Relaxed structures: NbZnGa

Films of NbZnGa with (100) faces were cut to different thicknesses. Each has the bulk's composition, and bare surfaces. Indices refer to the conventional cell of the ordered crystal (P4/nmm). The in-plane lattice was held at the bulk's, and all atoms relaxed.

NbZnGa (P4/nmm), relaxed in PBEsol:
{"group": "P4/nmm", "origin": 2, "cell": {"a": 3.668, "c": 6.809}, "sites": [["Ga", "2c", 0.25, 0.25, 0.2616], ["Nb", "2c", 0.25, 0.25, 0.643], ["Zn", "2a", 0.25, 0.75, 0]]}

NbZnGa (P4/nmm), relaxed in r2SCAN+SOC:
{"group": "P4/nmm", "origin": 2, "cell": {"a": 3.69, "c": 6.84}, "sites": [["Ga", "2c", 0.25, 0.25, 0.2605], ["Nb", "2c", 0.25, 0.25, 0.6426], ["Zn", "2a", 0.25, 0.75, 0]]}

The (100) surface of NbZnGa (P4/nmm), 3.7 Å film, relaxed in r2SCAN:
6
Lattice="3.6901 0 0 0 6.8416 0 0 0 14.8339" pbc="T T F"
Ga 0 1.539 6.213
Zn 1.845 6.538 6.319
Nb 0 4.289 6.956
Nb 1.845 2.552 7.878
Zn 0 0.304 8.515
Ga 1.845 5.302 8.621

The (100) surface of NbZnGa (P4/nmm), 3.7 Å film, relaxed in PBEsol:
6
Lattice="3.6678 0 0 0 6.8088 0 0 0 14.8339" pbc="T T F"
Ga 0 1.549 6.161
Zn 1.834 6.486 6.356
Nb 0 4.27 6.996
Nb 1.834 2.539 7.838
Zn 0 0.323 8.478
Ga 1.834 5.26 8.673

The (100) surface of NbZnGa (P4/nmm), 3.7 Å film, relaxed in r2SCAN+SOC:
6
Lattice="3.6904 0 0 0 6.8402 0 0 0 14.8339" pbc="T T F"
Ga 0 1.539 6.214
Zn 1.845 6.537 6.319
Nb 0 4.289 6.955
Nb 1.845 2.551 7.879
Zn 0 0.303 8.515
Ga 1.845 5.301 8.62

The (100) surface of NbZnGa (P4/nmm), 5.5 Å film, relaxed in r2SCAN:
9
Lattice="3.6901 0 0 0 6.8416 0 0 0 16.6678" pbc="T T F"
Ga 0 1.701 6.15
Zn 1.845 6.738 6.256
Nb 0 4.225 6.929
Zn 0 0.253 8.334
Nb 1.845 2.568 8.334
Ga 1.845 5.405 8.334
Nb 0 4.225 9.738
Zn 1.845 6.738 10.412
Ga 0 1.701 10.518

The (100) surface of NbZnGa (P4/nmm), 5.5 Å film, relaxed in PBEsol:
9
Lattice="3.6678 0 0 0 6.8088 0 0 0 16.6678" pbc="T T F"
Ga 0 1.695 6.17
Zn 1.834 6.666 6.217
Nb 0 4.215 6.944
Zn 0 0.269 8.334
Nb 1.834 2.568 8.334
Ga 1.834 5.407 8.334
Nb 0 4.215 9.724
Ga 0 1.695 10.498
Zn 1.834 6.666 10.451

The (100) surface of NbZnGa (P4/nmm), 5.5 Å film, relaxed in r2SCAN+SOC:
9
Lattice="3.6904 0 0 0 6.8402 0 0 0 16.6678" pbc="T T F"
Ga 0 1.701 6.151
Zn 1.845 6.737 6.256
Nb 0 4.225 6.928
Zn 0 0.252 8.334
Nb 1.845 2.566 8.334
Ga 1.845 5.403 8.334
Nb 0 4.225 9.739
Zn 1.845 6.737 10.411
Ga 0 1.701 10.517

The (100) surface of NbZnGa (P4/nmm), 7.3 Å film, relaxed in r2SCAN:
12
Lattice="3.6901 0 0 0 6.8416 0 0 0 18.5017" pbc="T T F"
Ga 0 1.594 6.147
Zn 1.845 6.513 6.306
Nb 0 4.16 6.816
Zn 0 0.028 8.193
Nb 1.845 2.51 8.244
Ga 1.845 5.136 8.463
Ga 0 1.706 10.038
Nb 0 4.331 10.257
Zn 1.845 6.813 10.309
Nb 1.845 2.681 11.685
Zn 0 0.328 12.196
Ga 1.845 5.248 12.355

The (100) surface of NbZnGa (P4/nmm), 7.3 Å film, relaxed in PBEsol:
12
Lattice="3.6678 0 0 0 6.8088 0 0 0 18.5017" pbc="T T F"
Ga 0 1.586 6.151
Zn 1.834 6.443 6.294
Nb 0 4.142 6.847
Zn 0 0.028 8.185
Nb 1.834 2.505 8.25
Ga 1.834 5.117 8.48
Ga 0 1.692 10.022
Nb 0 4.304 10.251
Zn 1.834 6.781 10.317
Nb 1.834 2.667 11.655
Zn 0 0.366 12.208
Ga 1.834 5.222 12.351

The (100) surface of NbZnGa (P4/nmm), 7.3 Å film, relaxed in r2SCAN+SOC:
12
Lattice="3.6904 0 0 0 6.8402 0 0 0 18.5017" pbc="T T F"
Ga 0 1.593 6.149
Zn 1.845 6.514 6.309
Nb 0 4.16 6.816
Zn 0 0.028 8.195
Nb 1.845 2.509 8.244
Ga 1.845 5.134 8.463
Ga 0 1.706 10.039
Nb 0 4.331 10.258
Zn 1.845 6.812 10.307
Nb 1.845 2.68 11.686
Zn 0 0.327 12.193
Ga 1.845 5.247 12.353

The (100) surface of NbZnGa (P4/nmm), 9.2 Å film, relaxed in r2SCAN:
15
Lattice="3.6901 0 0 0 6.8416 0 0 0 20.3356" pbc="T T F"
Ga 0 1.662 6.212
Zn 1.845 6.616 6.279
Nb 0 4.241 6.783
Zn 0 0.114 8.245
Nb 1.845 2.558 8.268
Ga 1.845 5.203 8.385
Zn 1.845 0.104 10.168
Ga 0 1.876 10.168
Nb 0 4.473 10.168
Ga 1.845 5.203 11.95
Zn 0 0.114 12.09
Nb 1.845 2.558 12.068
Nb 0 4.241 13.552
Ga 0 1.662 14.124
Zn 1.845 6.616 14.057

The (100) surface of NbZnGa (P4/nmm), 9.2 Å film, relaxed in PBEsol:
15
Lattice="3.6678 0 0 0 6.8088 0 0 0 20.3356" pbc="T T F"
Ga 0 1.649 6.222
Zn 1.834 6.55 6.277
Nb 0 4.22 6.814
Zn 0 0.12 8.254
Nb 1.834 2.554 8.278
Ga 1.834 5.184 8.403
Zn 1.834 0.119 10.168
Ga 0 1.878 10.168
Nb 0 4.459 10.168
Ga 1.834 5.184 11.933
Zn 0 0.12 12.081
Nb 1.834 2.554 12.057
Nb 0 4.22 13.521
Ga 0 1.649 14.114
Zn 1.834 6.55 14.059

The (100) surface of NbZnGa (P4/nmm), 9.2 Å film, relaxed in r2SCAN+SOC:
15
Lattice="3.6904 0 0 0 6.8402 0 0 0 20.3356" pbc="T T F"
Ga 0 1.662 6.213
Zn 1.845 6.615 6.28
Nb 0 4.241 6.783
Zn 0 0.114 8.246
Nb 1.845 2.557 8.268
Ga 1.845 5.201 8.386
Zn 1.845 0.104 10.168
Ga 0 1.874 10.168
Nb 0 4.471 10.168
Ga 1.845 5.201 11.95
Zn 0 0.114 12.09
Nb 1.845 2.557 12.067
Nb 0 4.241 13.553
Ga 0 1.662 14.123
Zn 1.845 6.615 14.055
